Relaxed structures: Mg2ScSn

In Mg2ScSn, every Sn atom was replaced by Al, In or Pb. Each began in the structure of Mg2ScSn, and the atoms and the lattice relaxed within its symmetry.

Mg2ScSn (P4/mmm), relaxed in rVV10 (VASP):
{"group": "P4/mmm", "cell": {"a": 4.374, "c": 4.59}, "sites": [["Mg", "2e", 0, 0.5, 0.5], ["Sc", "1a", 0, 0, 0], ["Sn", "1c", 0.5, 0.5, 0]]}

Mg2ScSn (P4/mmm), relaxed in LDA (SIESTA):
{"group": "P4/mmm", "cell": {"a": 4.279, "c": 4.515}, "sites": [["Mg", "2e", 0, 0.5, 0.5], ["Sc", "1a", 0, 0, 0], ["Sn", "1c", 0.5, 0.5, 0]]}

Mg2ScAl (P4/mmm), relaxed in PBEsol (our DFT code):
{"group": "P4/mmm", "cell": {"a": 4.216, "c": 4.544}, "sites": [["Al", "1c", 0.5, 0.5, 0], ["Mg", "2e", 0, 0.5, 0.5], ["Sc", "1a", 0, 0, 0]]}

Mg2ScAl (P4/mmm), relaxed in rVV10 (VASP):
{"group": "P4/mmm", "cell": {"a": 4.238, "c": 4.556}, "sites": [["Al", "1c", 0.5, 0.5, 0], ["Mg", "2e", 0, 0.5, 0.5], ["Sc", "1a", 0, 0, 0]]}

Mg2ScAl (P4/mmm), relaxed in r2SCAN+SOC (our DFT code):
{"group": "P4/mmm", "cell": {"a": 4.241, "c": 4.565}, "sites": [["Al", "1c", 0.5, 0.5, 0], ["Mg", "2e", 0, 0.5, 0.5], ["Sc", "1a", 0, 0, 0]]}

Mg2ScAl (P4/mmm), relaxed in HSE06 (our DFT code):
{"group": "P4/mmm", "cell": {"a": 4.234, "c": 4.598}, "sites": [["Al", "1c", 0.5, 0.5, 0], ["Mg", "2e", 0, 0.5, 0.5], ["Sc", "1a", 0, 0, 0]]}

Mg2ScAl (P4/mmm), relaxed in LDA (SIESTA):
{"group": "P4/mmm", "cell": {"a": 4.173, "c": 4.504}, "sites": [["Al", "1c", 0.5, 0.5, 0], ["Mg", "2e", 0, 0.5, 0.5], ["Sc", "1a", 0, 0, 0]]}

Mg2ScIn (P4/mmm), relaxed in PBEsol (our DFT code):
{"group": "P4/mmm", "cell": {"a": 4.326, "c": 4.596}, "sites": [["In", "1c", 0.5, 0.5, 0], ["Mg", "2e", 0, 0.5, 0.5], ["Sc", "1a", 0, 0, 0]]}

Mg2ScIn (P4/mmm), relaxed in rVV10 (VASP):
{"group": "P4/mmm", "cell": {"a": 4.379, "c": 4.633}, "sites": [["In", "1c", 0.5, 0.5, 0], ["Mg", "2e", 0, 0.5, 0.5], ["Sc", "1a", 0, 0, 0]]}

Mg2ScIn (P4/mmm), relaxed in r2SCAN+SOC (our DFT code):
{"group": "P4/mmm", "cell": {"a": 4.363, "c": 4.613}, "sites": [["In", "1c", 0.5, 0.5, 0], ["Mg", "2e", 0, 0.5, 0.5], ["Sc", "1a", 0, 0, 0]]}

Mg2ScIn (P4/mmm), relaxed in HSE06 (our DFT code):
{"group": "P4/mmm", "cell": {"a": 4.356, "c": 4.656}, "sites": [["In", "1c", 0.5, 0.5, 0], ["Mg", "2e", 0, 0.5, 0.5], ["Sc", "1a", 0, 0, 0]]}

Mg2ScIn (P4/mmm), relaxed in LDA (SIESTA):
{"group": "P4/mmm", "cell": {"a": 4.276, "c": 4.554}, "sites": [["In", "1c", 0.5, 0.5, 0], ["Mg", "2e", 0, 0.5, 0.5], ["Sc", "1a", 0, 0, 0]]}

Mg2ScPb (P4/mmm), relaxed in PBEsol (our DFT code):
{"group": "P4/mmm", "cell": {"a": 4.382, "c": 4.605}, "sites": [["Mg", "2e", 0, 0.5, 0.5], ["Pb", "1c", 0.5, 0.5, 0], ["Sc", "1a", 0, 0, 0]]}

Mg2ScPb (P4/mmm), relaxed in rVV10 (VASP):
{"group": "P4/mmm", "cell": {"a": 4.446, "c": 4.654}, "sites": [["Mg", "2e", 0, 0.5, 0.5], ["Pb", "1c", 0.5, 0.5, 0], ["Sc", "1a", 0, 0, 0]]}

Mg2ScPb (P4/mmm), relaxed in r2SCAN+SOC (our DFT code):
{"group": "P4/mmm", "cell": {"a": 4.405, "c": 4.614}, "sites": [["Mg", "2e", 0, 0.5, 0.5], ["Pb", "1c", 0.5, 0.5, 0], ["Sc", "1a", 0, 0, 0]]}

Mg2ScPb (P4/mmm), relaxed in HSE06 (our DFT code):
{"group": "P4/mmm", "cell": {"a": 4.406, "c": 4.642}, "sites": [["Mg", "2e", 0, 0.5, 0.5], ["Pb", "1c", 0.5, 0.5, 0], ["Sc", "1a", 0, 0, 0]]}

Mg2ScPb (P4/mmm), relaxed in LDA (SIESTA):
{"group": "P4/mmm", "cell": {"a": 4.338, "c": 4.575}, "sites": [["Mg", "2e", 0, 0.5, 0.5], ["Pb", "1c", 0.5, 0.5, 0], ["Sc", "1a", 0, 0, 0]]}

Mg2ScPb (P4/mmm), held on the lattice of Mg2ScSn, relaxed in r2SCAN (our DFT code):
{"group": "P4/mmm", "cell": {"a": 4.356, "c": 4.568}, "sites": [["Mg", "2e", 0, 0.5, 0.5], ["Pb", "1c", 0.5, 0.5, 0], ["Sc", "1a", 0, 0, 0]]}

Mg2ScPb (P4/mmm), held on the lattice of Mg2ScSn, relaxed in PBEsol (our DFT code):
{"group": "P4/mmm", "cell": {"a": 4.321, "c": 4.55}, "sites": [["Mg", "2e", 0, 0.5, 0.5], ["Pb", "1c", 0.5, 0.5, 0], ["Sc", "1a", 0, 0, 0]]}

Mg2ScPb (P4/mmm), held on the lattice of Mg2ScSn, relaxed in rVV10 (VASP):
{"group": "P4/mmm", "cell": {"a": 4.374, "c": 4.59}, "sites": [["Mg", "2e", 0, 0.5, 0.5], ["Pb", "1c", 0.5, 0.5, 0], ["Sc", "1a", 0, 0, 0]]}

Mg2ScPb (P4/mmm), held on the lattice of Mg2ScSn, relaxed in r2SCAN+SOC (our DFT code):
{"group": "P4/mmm", "cell": {"a": 4.355, "c": 4.568}, "sites": [["Mg", "2e", 0, 0.5, 0.5], ["Pb", "1c", 0.5, 0.5, 0], ["Sc", "1a", 0, 0, 0]]}

Mg2ScPb (P4/mmm), held on the lattice of Mg2ScSn, relaxed in HSE06 (our DFT code):
{"group": "P4/mmm", "cell": {"a": 4.347, "c": 4.592}, "sites": [["Mg", "2e", 0, 0.5, 0.5], ["Pb", "1c", 0.5, 0.5, 0], ["Sc", "1a", 0, 0, 0]]}

Mg2ScPb (P4/mmm), held on the lattice of Mg2ScSn, relaxed in LDA (SIESTA):
{"group": "P4/mmm", "cell": {"a": 4.279, "c": 4.515}, "sites": [["Mg", "2e", 0, 0.5, 0.5], ["Pb", "1c", 0.5, 0.5, 0], ["Sc", "1a", 0, 0, 0]]}
